Crystal record: SnZrSe3Te (P21/m)

This crystal was modelled from HfZrSe3Te (P21/m; itself made from HfSe2 by substitution) by replacing Hf by Sn.

Method
Structure relaxed by PBE+D3(BJ) in the program VASP. Also run on that structure: MS2 (GPAW).

Computing times, on virtual CPUs of a shared server
Method | k-points | One run
PBE+D3(BJ) (VASP) | 4×8×4 | not given
MS2 (GPAW) | 4×8×4 | 7.6 min on 8 CPUs
One run is the wall time to compute the 12-atom cell from scratch, at fixed geometry with those k-points, plus any analysis of its bands, orbitals and charges, which differs between methods.

The density of states is a broadened average over interpolated bands, and can be 20% or more from the value at the Fermi level itself.

Properties
Method | Formation energy (eV/atom) | Volume per atom (Å³) | Density of states within 0.4 eV of E_F (states/eV per atom)
PBE+D3(BJ) | −0.751 | 26.64 | 0.29
MS2 | n/a | n/a | 0.23

It has no band gap in PBE+D3(BJ).

Structure
data_SnZrSe3Te
_symmetry_space_group_name_H-M 'P21/m'
_symmetry_Int_Tables_number 11
_cell_length_a 9.176
_cell_length_b 3.796
_cell_length_c 9.208
_cell_angle_alpha 90
_cell_angle_beta 94.6
_cell_angle_gamma 90
loop_
_atom_site_label
_atom_site_fract_x
_atom_site_fract_y
_atom_site_fract_z
Se1 0.6686 0.25 0.5749
Se2 0.0808 0.25 0.6709
Se3 0.1442 0.25 0.0902
Zr1 0.1267 0.25 0.3904
Te1 0.5962 0.25 0.1912
Sn1 0.3542 0.75 0.118